Relaxed structures: BaCa3Al8

One point defect at a time was put into BaCa3Al8: Al vacancy (site 3 of 4); Ba-on-Ca antisite (next to 12 Al, 3 Ba and 1 Ca). The perfect cell has 48 atoms. Its lattice was held, and the atoms relaxed.

BaCa3Al8 (R3m), relaxed in r2SCAN:
{"group": "R3m", "cell": {"a": 5.743, "c": 28.194}, "sites": [["Al", "3a", 0, 0, 0.1873], ["Al", "3a", 0, 0, 0.6871], ["Al", "9b", 0.0016, 0.5008, 0.4397], ["Al", "9b", 0.1675, 0.335, 0.2678], ["Ba", "3a", 0, 0, 0.9999], ["Ca", "3a", 0, 0, 0.3755], ["Ca", "3a", 0, 0, 0.4994], ["Ca", "3a", 0, 0, 0.8742]]}

BaCa3Al8 (R3m), relaxed in PBEsol:
{"group": "R3m", "cell": {"a": 5.703, "c": 27.976}, "sites": [["Al", "3a", 0, 0, 0.1874], ["Al", "3a", 0, 0, 0.687], ["Al", "9b", 0.0015, 0.5008, 0.4394], ["Al", "9b", 0.1674, 0.3349, 0.268], ["Ba", "3a", 0, 0, 0.9999], ["Ca", "3a", 0, 0, 0.3753], ["Ca", "3a", 0, 0, 0.4994], ["Ca", "3a", 0, 0, 0.8742]]}

BaCa3Al8 (R3m), relaxed in r2SCAN+SOC:
{"group": "R3m", "cell": {"a": 5.742, "c": 28.192}, "sites": [["Al", "3a", 0, 0, 0.1873], ["Al", "3a", 0, 0, 0.6871], ["Al", "9b", 0.0016, 0.5008, 0.4397], ["Al", "9b", 0.1675, 0.335, 0.2678], ["Ba", "3a", 0, 0, 0.9999], ["Ca", "3a", 0, 0, 0.3755], ["Ca", "3a", 0, 0, 0.4994], ["Ca", "3a", 0, 0, 0.8742]]}

A neutral Al vacancy (site 3 of 4) in BaCa3Al8 (R3m), 48-atom cell, relaxed in r2SCAN:
47
Lattice="-11.4851 0 0 -5.7425 -9.9464 0 -5.7425 -3.3155 9.3979" pbc="T T T"
Ba -5.754 -9.94 0.006
Ba -14.279 -5.018 0.042
Al -14.35 -8.314 0.579
Al -8.657 -8.264 0.562
Al -11.46 -3.308 0.579
Al -5.626 -3.383 0.694
Ca -11.458 -6.646 1.175
Ca -5.744 -6.641 1.189
Ca -2.863 -1.651 1.189
Ca -8.66 -1.631 1.26
Al -15.794 -9.107 3.003
Al -12.92 -9.113 2.978
Al -10.055 -9.111 2.954
Al -7.202 -9.104 2.99
Al -14.338 -6.65 3.033
Al -8.622 -6.629 2.954
Al -12.895 -4.15 3.033
Al -10.053 -4.147 2.978
Al -7.179 -4.146 2.998
Al -4.301 -4.148 3.021
Al -11.496 -1.661 3.003
Al -5.741 -1.656 2.998
Ca -14.369 -11.597 4.695
Ca -11.47 -6.64 4.698
Ca -5.739 -6.636 4.685
Ca -2.865 -1.658 4.685
Al -17.234 -9.943 5.282
Al -11.496 -9.937 5.262
Al -8.627 -4.968 5.262
Al -14.415 -4.939 5.307
Ca -14.377 -8.31 5.83
Ca -8.604 -8.295 5.834
Ca -11.477 -3.287 5.83
Ca -5.806 -3.279 5.832
Al -18.663 -10.793 7.546
Al -10.043 -10.768 7.547
Al -17.212 -8.281 7.546
Al -7.181 -5.811 7.547
Al -15.896 -5.748 7.518
Al -14.455 -3.252 7.518
Al -15.798 -10.772 7.57
Al -12.946 -10.768 7.551
Al -11.378 -8.328 7.569
Al -9.962 -5.875 7.569
Al -8.632 -3.297 7.551
Ba -14.286 -8.189 9.328
Ba -11.536 -3.426 9.328

A neutral Al vacancy (site 3 of 4) in BaCa3Al8 (R3m), 48-atom cell, relaxed in PBEsol:
47
Lattice="-11.4052 0 0 -5.7026 -9.8772 0 -5.7026 -3.2924 9.3254" pbc="T T T"
Ba -5.71 -9.873 0.004
Ba -14.188 -4.978 0.036
Al -14.251 -8.252 0.572
Al -8.591 -8.209 0.56
Al -5.602 -3.351 0.649
Al -11.384 -3.286 0.572
Ca -11.381 -6.599 1.164
Ca -5.705 -6.593 1.176
Ca -8.594 -1.623 1.233
Ca -2.846 -1.64 1.176
Al -9.985 -9.048 2.93
Al -8.562 -6.583 2.93
Al -12.831 -9.05 2.951
Al -15.684 -9.044 2.973
Al -7.149 -9.042 2.961
Al -14.24 -6.602 2.999
Al -12.808 -4.121 2.999
Al -9.983 -4.117 2.951
Al -7.125 -4.117 2.966
Al -4.272 -4.118 2.99
Al -11.414 -1.65 2.973
Al -5.7 -1.648 2.966
Ca -14.266 -11.518 4.657
Ca -17.102 -6.588 4.652
Ca -11.393 -6.592 4.663
Ca -14.251 -1.649 4.652
Al -17.113 -9.874 5.243
Al -11.413 -9.868 5.226
Al -8.566 -4.936 5.226
Al -14.297 -4.915 5.272
Ca -14.276 -8.25 5.79
Ca -8.546 -8.235 5.793
Ca -11.399 -3.266 5.79
Ca -5.759 -3.26 5.791
Al -18.534 -10.717 7.496
Al -15.687 -10.698 7.517
Al -12.852 -10.693 7.503
Al -9.974 -10.694 7.497
Al -11.317 -8.252 7.519
Al -17.094 -8.222 7.496
Al -9.917 -5.827 7.519
Al -7.131 -5.769 7.497
Al -15.767 -5.711 7.472
Al -8.571 -3.278 7.503
Al -14.343 -3.244 7.472
Ba -14.195 -8.143 9.264
Ba -11.451 -3.389 9.264

A neutral Ba-on-Ca antisite (next to 12 Al, 3 Ba and 1 Ca) in BaCa3Al8 (R3m), 48-atom cell, relaxed in r2SCAN:
{"group": "R3m", "cell": {"a": 11.485, "c": 28.194}, "sites": [["Al", "3a", 0, 0, 0.1871], ["Al", "3a", 0, 0, 0.6863], ["Al", "9b", 0.0003, 0.5002, 0.6876], ["Al", "9b", 0.0069, 0.5035, 0.1872], ["Al", "9b", 0.0824, 0.1648, 0.6061], ["Al", "9b", 0.0829, 0.1658, 0.1016], ["Al", "9b", 0.1655, 0.0828, 0.2729], ["Al", "9b", 0.1688, 0.0844, 0.7655], ["Al", "18c", 0.0005, 0.251, 0.4345], ["Al", "18c", 0.0799, 0.4107, 0.6074], ["Ba", "3a", 0, 0, 0.4989], ["Ba", "3a", 0, 0, 0.8744], ["Ba", "9b", 0.0027, 0.5014, 0.5003], ["Ca", "3a", 0, 0, 0.3742], ["Ca", "3a", 0, 0, 0.9999], ["Ca", "9b", 0.0002, 0.5001, 0.8754], ["Ca", "9b", 0.0011, 0.5005, 0.9995], ["Ca", "9b", 0.1669, 0.3337, 0.7076]]}

A neutral Ba-on-Ca antisite (next to 12 Al, 3 Ba and 1 Ca) in BaCa3Al8 (R3m), 48-atom cell, relaxed in PBEsol:
{"group": "R3m", "cell": {"a": 11.405, "c": 27.976}, "sites": [["Al", "3a", 0, 0, 0.3136], ["Al", "3a", 0, 0, 0.8129], ["Al", "9b", 0.0828, 0.1656, 0.7273], ["Al", "9b", 0.0843, 0.1686, 0.234], ["Al", "9b", 0.165, 0.0825, 0.3941], ["Al", "9b", 0.1658, 0.0829, 0.8981], ["Al", "9b", 0.1668, 0.3336, 0.6457], ["Al", "9b", 0.1697, 0.3394, 0.1462], ["Al", "18c", 0.0022, 0.2552, 0.0597], ["Al", "18c", 0.083, 0.4159, 0.2319], ["Ba", "3a", 0, 0, 0.1258], ["Ba", "3a", 0, 0, 0.501], ["Ba", "9b", 0.1681, 0.3361, 0.833], ["Ca", "3a", 0, 0, 0.0001], ["Ca", "3a", 0, 0, 0.6258], ["Ca", "9b", 0.0004, 0.5002, 0.6257], ["Ca", "9b", 0.1668, 0.3336, 0.4581], ["Ca", "9b", 0.1671, 0.3342, 0.3338]]}

A neutral Ba-on-Ca antisite (next to 12 Al, 3 Ba and 1 Ca) in BaCa3Al8 (R3m), 48-atom cell, relaxed in r2SCAN+SOC:
{"group": "R3m", "cell": {"a": 11.484, "c": 28.192}, "sites": [["Al", "3a", 0, 0, 0.1871], ["Al", "3a", 0, 0, 0.6863], ["Al", "9b", 0.0003, 0.5002, 0.6876], ["Al", "9b", 0.0069, 0.5034, 0.1872], ["Al", "9b", 0.0824, 0.1648, 0.6061], ["Al", "9b", 0.0829, 0.1658, 0.1016], ["Al", "9b", 0.1655, 0.0828, 0.2728], ["Al", "9b", 0.1688, 0.0844, 0.7655], ["Al", "18c", 0.0005, 0.251, 0.4345], ["Al", "18c", 0.0799, 0.4108, 0.6074], ["Ba", "3a", 0, 0, 0.4989], ["Ba", "3a", 0, 0, 0.8744], ["Ba", "9b", 0.0027, 0.5013, 0.5003], ["Ca", "3a", 0, 0, 0.3742], ["Ca", "3a", 0, 0, 0.9999], ["Ca", "9b", 0.0002, 0.5001, 0.8754], ["Ca", "9b", 0.001, 0.5005, 0.9995], ["Ca", "9b", 0.1669, 0.3337, 0.7076]]}
